Cubic CaMgYTaO6 from first principles

This crystal was derived from BaMgLaTaO6 (F-43m) by replacing La by Y, then replacing Ba by Ca.

Method
The geometry is from HSE06 (VASP, 520 eV cutoff) under symmetry constraints. Values from r2SCAN (VASP) and the machine-learned potential SevenNet-l3i5 follow a separate relaxation.

Computing times, on virtual CPUs of a shared AMD EPYC server
Method | k-points | One run
HSE06 (VASP) | 3×3×3 | not given
r2SCAN (VASP) | 5×5×5 | not given
rMS-RPBEl (VASP) | 5×5×5 | not given
MS2 (GPAW) | 5×5×5 | 6.9 min on 2 CPUs
sX-LDA (VASP) | 3×3×3 | not given
HSE06+BSE (VASP) | 5×5×5 | not given
SevenNet-l3i5 | n/a | under 1 s on 1 CPU
One run is the wall time to compute the 10-atom cell from scratch, at fixed geometry with those k-points, plus any analysis of its bands, orbitals and charges, which differs between methods. Semilocal runs correct the energies, forces and stresses of HSE06 (VASP) for a coarse k-mesh, and a single run's time leaves them out. The time of a method with +BSE in its name includes its semilocal bands and screening, but not the run whose gap it borrows.

A machine-learned potential finds that this structure, once disturbed, distorts and gains at least 247 meV per atom. The HSE06 k-mesh is coarse, which can put its gap about 0.05 eV off.

Properties
Property | Method and value
Band gap (eV) | HSE06 gives 4.75, r2SCAN gives 3.71
Formation energy (eV/atom) | HSE06 gives −3.032, r2SCAN gives −3.216, SevenNet-l3i5 gives −2.884
Volume per atom (Å³) | HSE06 gives 11.94, r2SCAN gives 11.96, SevenNet-l3i5 gives 12.34
Harmonic-mean electron mass (m_e) | r2SCAN gives 1.016

In HSE06 the gap is direct; the valence edge is mainly O p; the conduction edge is mainly Y d. In VASP, PBEsol gives a harmonic-mean electron mass of 1.018 m_e (while in Quantum ESPRESSO it gives 0.913 m_e). Excitons were added by the Bethe-Salpeter equation (HSE06+BSE, in VASP), on PBEsol bands moved rigidly to the gap of HSE06. The equation's k-mesh and limited bands can put its refractive index 5% off, or 10% near the absorption edge. HSE06's gap is often 1 to 3 eV too narrow in a wide-gap crystal, and about 1 eV in a thin film, which puts the excitons too low by as much, and an index up to 15% too high. In HSE06+BSE, the mean refractive index at 589 nm is 2.26.

Stability
At 0 K, SevenNet-l3i5 finds it unstable, with imaginary vibration at the zone centre (down to 288i cm⁻¹).

Structure
The crystal is cubic (F-43m). Its primitive cell in extended XYZ format, in Å:
10
Lattice="0 3.9079 3.9079 3.9079 0 3.9079 3.9079 3.9079 0" pbc="T T T"
O 0.009 1.954 1.954
O 1.954 1.954 3.899
O 3.899 1.954 1.954
O 1.954 1.954 0.009
O 1.954 0.009 1.954
O 1.954 3.899 1.954
Mg 5.862 5.862 5.862
Ca 0 0 0
Y 3.908 3.908 3.908
Ta 1.954 1.954 1.954